Relaxed structures: HfZrO4

One point defect at a time was put into HfZrO4: Zr vacancy; Hf-on-Zr antisite; Hf vacancy. The perfect cell has 24 atoms. Its lattice was held, and the atoms relaxed.

A neutral Hf-on-Zr antisite in HfZrO4 (P-421m), 24-atom cell, relaxed in PBEsol:
24
Lattice="4.8405 4.8405 0 -4.8405 4.8405 0 4.8405 0 6.4504" pbc="T T T"
O 1.476 0.945 0.796
Hf 0 2.42 0.798
O -1.476 3.896 0.796
O 3.365 3.896 0.797
O 1.476 5.785 0.797
Hf 0 7.261 0.808
O 0.939 3.359 2.406
Zr -2.42 4.84 2.418
Zr 2.42 4.84 2.418
O -0.938 6.323 2.422
O 3.902 6.322 2.406
O 0.938 8.199 2.422
Hf 4.84 2.42 4.034
O 3.364 3.897 4.041
O 1.477 5.784 4.041
O 6.321 5.781 4.041
Zr 4.84 7.261 4.034
O 3.36 8.741 4.041
O 3.897 1.477 5.641
O 5.784 3.364 5.641
Hf 2.42 4.84 5.646
Hf 7.261 4.84 5.646
O 0.944 3.365 5.657
O 3.896 6.316 5.657

A neutral Hf vacancy in HfZrO4 (P-421m), 24-atom cell, spin-polarized, relaxed in PBEsol:
23
Lattice="4.8405 4.8405 0 -4.8405 4.8405 0 4.8405 0 6.4504" pbc="T T T"
O -1.504 3.835 0.752
Hf -0.103 7.483 0.774
O 1.516 0.963 0.865
Hf 0.071 2.478 0.908
O 1.221 5.923 1.035
O 3.082 3.694 1.077
O -0.818 6.084 2.112
Zr 2.42 5.019 2.364
O 4.079 6.238 2.447
O 0.871 3.522 2.497
Zr -2.479 4.637 2.452
O 0.745 8.252 2.53
O -1.061 3.841 3.691
O 2.092 1.344 3.775
Zr 4.267 2.161 3.949
O 3.258 3.941 4.078
O 1.336 5.845 4.105
Zr 5.129 7.155 4.112
O 5.552 2.973 5.428
O 3.94 6.366 5.587
O 0.969 3.435 5.687
Hf 2.416 4.973 5.665
O 3.955 1.477 5.841
